Crystal record: Ga2In3BN6 (Cm)

Ga2In3BN6 was derived from Sc2Al3BN6 (Cm; itself made from AlN by substitution) by replacing Al by In, then replacing Sc by Ga.

We optimised the atoms and lattice with plane-wave PBE in VASP, keeping the symmetry. For comparison we relaxed it with the machine-learned potential PET-OMat-S.

Computing times, on virtual CPUs of a shared server
Method | k-points | One run
PBE (VASP) | 8×8×4 | 5.2 min on 2 CPUs
PET-OMat-S | n/a | under 1 s on 1 CPU
One run is the wall time to compute the 12-atom cell from scratch, at fixed geometry with those k-points, plus any analysis of its bands, orbitals and charges, which differs between methods.

A machine-learned potential finds that this structure, once disturbed, distorts and gains at least 80 meV per atom.

Band gap (eV): PBE gives 0.39
Formation energy (eV/atom): PBE gives −0.062, PET-OMat-S gives −0.121
Volume per atom (Å³): PBE gives 12.72, PET-OMat-S gives 12.71
Harmonic-mean electron mass (m_e): PBE gives 0.089
Harmonic-mean hole mass (m_e): PBE gives 0.18

In PBE the gap is direct; the valence edge is mainly N p; the conduction edge is mainly N s and In s.

At 0 K, PET-OMat-S finds it unstable, with imaginary vibration at the zone centre (down to 427i cm⁻¹).

The crystal is monoclinic (Cm). Its primitive cell in POSCAR format:
Ga2In3BN6
1.0
0 -3.3128 0
-6.1567 1.6564 -0.0073
1.9566 0 -7.4801
B N In Ga
1 6 3 2
Direct
0.7018 0.4035 0.924
0.2628 0.5256 0.4367
0.9987 0.9974 0.3621
0.9311 0.8622 0.7166
0.6607 0.3214 0.7178
0.6148 0.2296 0.0329
0.2849 0.5698 0.9922
0.3853 0.7707 0.2793
0.4347 0.8694 0.8877
0.123 0.2461 0.2102
0.7776 0.5551 0.5749
0.0647 0.1293 0.6257

In has 4 N at 2.11 to 2.25 Å; Ga has 4 N at 1.93 to 2.06 Å; B has 4 N at 1.52 to 1.95 Å.